Relaxed structures: Ga2BNP2

In Ga2BNP2, every Ga atom was replaced by Al or In. Each began in the structure of Ga2BNP2, and the atoms and the lattice relaxed within its symmetry.

Ga2BNP2 (Cm), relaxed in vdW-DF2 (VASP):
{"group": "Cm", "cell": {"a": 11.524, "b": 3.513, "c": 5.034, "beta": 114.78}, "sites": [["B", "2a", 0.4755, 0.5, 0.0114], ["Ga", "2a", 0.1824, 0.5, 0.704], ["Ga", "2a", 0.3418, 0, 0.2933], ["N", "2a", 0.3549, 0.5, 0.0713], ["P", "2a", 0.1507, 0, 0.371], ["P", "2a", 0.4947, 0, 0.799]]}

Ga2BNP2 (Cm), relaxed in HSE06 (our DFT code):
{"group": "Cm", "cell": {"a": 11.234, "b": 3.4, "c": 4.89, "beta": 114.76}, "sites": [["B", "2a", 0.4752, 0.5, 0.0101], ["Ga", "2a", 0.1844, 0.5, 0.7097], ["Ga", "2a", 0.3419, 0, 0.2889], ["N", "2a", 0.3526, 0.5, 0.0739], ["P", "2a", 0.1514, 0, 0.3707], ["P", "2a", 0.4944, 0, 0.7968]]}

Ga2BNP2 (Cm), relaxed in LDA (CP2K):
{"group": "Cm", "cell": {"a": 11.157, "b": 3.373, "c": 4.848, "beta": 114.84}, "sites": [["B", "2a", 0.4759, 0.5, 0.0098], ["Ga", "2a", 0.1837, 0.5, 0.709], ["Ga", "2a", 0.3414, 0, 0.2897], ["N", "2a", 0.353, 0.5, 0.0739], ["P", "2a", 0.1514, 0, 0.3705], ["P", "2a", 0.4946, 0, 0.797]]}

Al2BNP2 (Cm), relaxed in vdW-DF2 (VASP):
{"group": "Cm", "cell": {"a": 11.381, "b": 3.437, "c": 4.952, "beta": 114.67}, "sites": [["Al", "2a", 0.187, 0.5, 0.715], ["Al", "2a", 0.3415, 0, 0.2822], ["B", "2a", 0.4748, 0.5, 0.0104], ["N", "2a", 0.3498, 0.5, 0.075], ["P", "2a", 0.1533, 0, 0.3758], ["P", "2a", 0.4936, 0, 0.7917]]}

Al2BNP2 (Cm), relaxed in LDA (CP2K):
{"group": "Cm", "cell": {"a": 11.121, "b": 3.332, "c": 4.825, "beta": 114.7}, "sites": [["Al", "2a", 0.1879, 0.5, 0.7192], ["Al", "2a", 0.3418, 0, 0.2796], ["B", "2a", 0.4746, 0.5, 0.0097], ["N", "2a", 0.3501, 0.5, 0.077], ["P", "2a", 0.1523, 0, 0.3711], ["P", "2a", 0.4933, 0, 0.7933]]}

In2BNP2 (Cm), relaxed in vdW-DF2 (VASP):
{"group": "Cm", "cell": {"a": 12.186, "b": 3.726, "c": 5.462, "beta": 114.92}, "sites": [["B", "2a", 0.4748, 0.5, 0.0183], ["In", "2a", 0.1793, 0.5, 0.6976], ["In", "2a", 0.347, 0, 0.3016], ["N", "2a", 0.3631, 0.5, 0.0678], ["P", "2a", 0.1423, 0, 0.3457], ["P", "2a", 0.4935, 0, 0.819]]}

In2BNP2 (Cm), relaxed in HSE06 (our DFT code):
{"group": "Cm", "cell": {"a": 11.815, "b": 3.587, "c": 5.278, "beta": 114.66}, "sites": [["B", "2a", 0.4747, 0.5, 0.0135], ["In", "2a", 0.1811, 0.5, 0.7021], ["In", "2a", 0.3475, 0, 0.3006], ["N", "2a", 0.36, 0.5, 0.0697], ["P", "2a", 0.1435, 0, 0.3472], ["P", "2a", 0.4932, 0, 0.8169]]}

In2BNP2 (Cm), relaxed in LDA (CP2K):
{"group": "Cm", "cell": {"a": 11.754, "b": 3.543, "c": 5.253, "beta": 114.86}, "sites": [["B", "2a", 0.4756, 0.5, 0.0128], ["In", "2a", 0.1803, 0.5, 0.7026], ["In", "2a", 0.3471, 0, 0.3018], ["N", "2a", 0.3607, 0.5, 0.0692], ["P", "2a", 0.1429, 0, 0.3452], ["P", "2a", 0.4934, 0, 0.8184]]}

Al2BNP2 (Cm), held on the lattice of Ga2BNP2, relaxed in vdW-DF2 (VASP):
{"group": "Cm", "cell": {"a": 11.523, "b": 3.513, "c": 5.033, "beta": 114.78}, "sites": [["Al", "2a", 0.187, 0.5, 0.7132], ["Al", "2a", 0.3414, 0, 0.2823], ["B", "2a", 0.4743, 0.5, 0.0114], ["N", "2a", 0.35, 0.5, 0.0732], ["P", "2a", 0.1535, 0, 0.3777], ["P", "2a", 0.4938, 0, 0.7922]]}

Al2BNP2 (Cm), held on the lattice of Ga2BNP2, relaxed in HSE06 (our DFT code):
{"group": "Cm", "cell": {"a": 11.233, "b": 3.401, "c": 4.889, "beta": 114.76}, "sites": [["Al", "2a", 0.188, 0.5, 0.7178], ["Al", "2a", 0.3423, 0, 0.2789], ["B", "2a", 0.4741, 0.5, 0.0104], ["N", "2a", 0.3499, 0.5, 0.0765], ["P", "2a", 0.1526, 0, 0.3724], ["P", "2a", 0.4931, 0, 0.7939]]}

Al2BNP2 (Cm), held on the lattice of Ga2BNP2, relaxed in LDA (CP2K):
{"group": "Cm", "cell": {"a": 11.156, "b": 3.374, "c": 4.848, "beta": 114.84}, "sites": [["Al", "2a", 0.1877, 0.5, 0.718], ["Al", "2a", 0.3418, 0, 0.2788], ["B", "2a", 0.4745, 0.5, 0.0101], ["N", "2a", 0.3501, 0.5, 0.0768], ["P", "2a", 0.1525, 0, 0.3724], ["P", "2a", 0.4933, 0, 0.7939]]}
